Orthorhombic TiRhZn from first principles

The starting structure is a calculated one from the Alexandria database (agm005584086).

How was it computed?
Structure relaxed by r2SCAN in the program VASP. Relaxed separately: PBEsol (VASP) and the machine-learned potential PET-OMat-S.

Computing times, on virtual CPUs of a shared Intel Xeon server
Method | k-points | One run
r2SCAN (VASP) | 11×11×8 | not given
r2SCAN (GPAW) | 11×11×8 | 6.2 min on 8 CPUs
PBEsol (VASP) | 11×11×8 | not given
rMS-RPBEl (VASP) | 11×11×8 | not given
PET-OMat-S | n/a | under 1 s on 1 CPU
One run is the wall time to compute the 6-atom cell from scratch, at fixed geometry with those k-points, plus any analysis of its bands, orbitals and charges, which differs between methods.

The density of states is a broadened average over interpolated bands, and can be 20% or more from the value at the Fermi level itself.

Where are the atoms?
The crystal is orthorhombic (Cmcm). Its primitive cell in extended XYZ format, in Å:
6
Lattice="2.0953 -4.2371 0 2.0953 4.2371 0 0 0 5.037" pbc="T T T"
Ti 2.095 -1.783 1.259
Ti 2.095 1.783 3.778
Zn 0 0 0
Zn 0 0 2.518
Rh 2.095 0.912 1.259
Rh 2.095 -0.912 3.778

What does the calculation predict?
Formation energy (eV/atom): r2SCAN gives −0.628, PBEsol gives −0.564, PET-OMat-S gives −0.569
Volume per atom (Å³): r2SCAN gives 14.91, PBEsol gives 14.61, PET-OMat-S gives 15.10
Bulk modulus (GPa): PET-OMat-S gives 151
Density of states within 0.4 eV of E_F (states/eV per atom): r2SCAN gives 0.56, PBEsol gives 0.61

It has no band gap in r2SCAN, and the states at the Fermi level are mainly Ti d and Rh d.

What is known of its stability?
At 0 K, PET-OMat-S finds a vibration that is very soft or unstable.